Relaxed structures: Si3N4

A uniaxial stress strained Si3N4 along [11-20]. Positive strain is tensile. The atoms and the rest of the lattice relaxed, so that the only stress is the imposed one.

Si3N4 (P31c), +0.8% uniaxial strain along [11-20], relaxed in PBE (GPAW):
{"group": "Cc", "cell": {"a": 7.893, "b": 13.538, "c": 5.669, "beta": 90.06}, "sites": [["N", "4a", 0.0004, 0.3335, 0.8595], ["N", "4a", 0.1544, 0.1594, 0.7655], ["N", "4a", 0.1623, 0.1572, 0.2661], ["N", "4a", 0.183, 0.498, 0.7651], ["N", "4a", 0.2826, 0.3276, 0.5313], ["N", "4a", 0.3506, 0.3048, 0.0306], ["N", "4a", 0.367, 0.0229, 0.0298], ["N", "4a", 0.4995, 0.5, 0.5108], ["Si", "4a", 0.04, 0.1271, 0.5112], ["Si", "4a", 0.1697, 0.0833, 0.0117], ["Si", "4a", 0.2023, 0.2853, 0.804], ["Si", "4a", 0.2899, 0.457, 0.5115], ["Si", "4a", 0.327, 0.2436, 0.304], ["Si", "4a", 0.4713, 0.0408, 0.3026]]}

Si3N4 (P31c), +1.6% uniaxial strain along [11-20], relaxed in PBE (GPAW):
{"group": "Cc", "cell": {"a": 7.956, "b": 13.506, "c": 5.661, "beta": 90.12}, "sites": [["N", "4a", 0.0008, 0.3336, 0.859], ["N", "4a", 0.1534, 0.1594, 0.7657], ["N", "4a", 0.1631, 0.157, 0.2669], ["N", "4a", 0.1829, 0.498, 0.765], ["N", "4a", 0.2829, 0.3274, 0.5319], ["N", "4a", 0.3506, 0.3047, 0.0304], ["N", "4a", 0.3669, 0.023, 0.0289], ["N", "4a", 0.499, 0.5, 0.5109], ["Si", "4a", 0.0395, 0.1274, 0.511], ["Si", "4a", 0.1696, 0.0829, 0.0118], ["Si", "4a", 0.2018, 0.2855, 0.8045], ["Si", "4a", 0.2902, 0.4571, 0.5116], ["Si", "4a", 0.3275, 0.2432, 0.3045], ["Si", "4a", 0.4717, 0.0405, 0.3017]]}

Si3N4 (P31c), +2.4% uniaxial strain along [11-20], relaxed in PBE (GPAW):
{"group": "Cc", "cell": {"a": 8.019, "b": 13.474, "c": 5.653, "beta": 90.18}, "sites": [["N", "4a", 0.0012, 0.3336, 0.8588], ["N", "4a", 0.1525, 0.1593, 0.7659], ["N", "4a", 0.1638, 0.1568, 0.2676], ["N", "4a", 0.1828, 0.498, 0.765], ["N", "4a", 0.2831, 0.3273, 0.5324], ["N", "4a", 0.3507, 0.3045, 0.0302], ["N", "4a", 0.3668, 0.0232, 0.028], ["N", "4a", 0.4985, 0.5, 0.5108], ["Si", "4a", 0.0389, 0.1278, 0.5106], ["Si", "4a", 0.1695, 0.0825, 0.0119], ["Si", "4a", 0.2014, 0.2857, 0.8051], ["Si", "4a", 0.2905, 0.4572, 0.5117], ["Si", "4a", 0.328, 0.2428, 0.305], ["Si", "4a", 0.4722, 0.0401, 0.3008]]}

Si3N4 (P31c), +2.4% uniaxial strain along [11-20], other dimensions held, relaxed in PBE (GPAW):
{"group": "Cc", "cell": {"a": 8.019, "b": 13.563, "c": 5.68, "beta": 90.0}, "sites": [["N", "4a", 0.0011, 0, 0.5115], ["N", "4a", 0.1329, 0.4769, 0.0284], ["N", "4a", 0.1496, 0.1954, 0.0298], ["N", "4a", 0.217, 0.1727, 0.5315], ["N", "4a", 0.3166, 0.0026, 0.7662], ["N", "4a", 0.336, 0.3436, 0.2681], ["N", "4a", 0.348, 0.3406, 0.7668], ["N", "4a", 0.4992, 0.1664, 0.8566], ["Si", "4a", 0.0279, 0.4595, 0.301], ["Si", "4a", 0.1724, 0.2571, 0.304], ["Si", "4a", 0.2094, 0.0429, 0.512], ["Si", "4a", 0.2985, 0.2145, 0.8043], ["Si", "4a", 0.3304, 0.4173, 0.0123], ["Si", "4a", 0.461, 0.3725, 0.5115]]}
